C10H4P2S2 (P21/c)

This crystal was modelled from C10H4N2S2 (P21/c) by replacing N by P.

How was it computed?
We optimised the atoms and lattice with plane-wave r2SCAN+D3(BJ), keeping the symmetry. We then ran the hybrid HSE06+D3(BJ) on the result. For comparison we relaxed it with rVV10.

Computing times, on virtual CPUs of a shared AMD EPYC server
Method | k-points | One run
r2SCAN+D3(BJ) | 8×3×3 | 2.5 min on 2 CPUs
rVV10 | 8×3×3 | 80 s on 2 CPUs
r2SCAN+D4 | 8×3×3 | 57 s on 2 CPUs
HSE06+D3(BJ) | 8×3×3 | 2.3 min on 8 CPUs
One run is the wall time to compute the 36-atom cell from scratch, at fixed geometry with those k-points, plus any analysis of its bands, orbitals and charges, which differs between methods.

The cell's proportions changed by 26% as it relaxed. The formation energy's elemental references include diamond-cubic C, orthorhombic P and the S8 molecule.

Where are the atoms?
data_C10H4P2S2
_symmetry_space_group_name_H-M 'P21/c'
_symmetry_Int_Tables_number 14
_cell_length_a 4.621
_cell_length_b 9.676
_cell_length_c 11.905
_cell_angle_alpha 90
_cell_angle_beta 97.44
_cell_angle_gamma 90
loop_
_atom_site_label
_atom_site_fract_x
_atom_site_fract_y
_atom_site_fract_z
H1 0.2821 0.5785 0.0217
H2 0.4139 0.3707 0.1467
C1 0.5121 0.0728 0.0096
C2 0.4012 0.1525 0.0936
C3 0.237 0.105 0.1764
C4 0.6332 0.3231 0.0013
C5 0.4752 0.2952 0.0872
P1 0.0525 0.0636 0.2712
S1 0.3019 0.8215 0.0743

What does the calculation predict?
Property | r2SCAN+D3(BJ) | HSE06+D3(BJ) | rVV10
Band gap (eV) | 1.30 | 1.72 | 1.03
Formation energy (eV/atom) | 0.286 | n/a | 0.226
Volume per atom (Å³) | 14.66 | n/a | 14.52
Harmonic-mean electron mass (m_e) | 1.115 | 1.055 | 1.078

In r2SCAN+D3(BJ) the gap is indirect; the valence edge is mainly C p and P p; the conduction edge is mainly C p and P p.

What is known of its stability?
In r2SCAN+D3(BJ) it is unstable against its elements.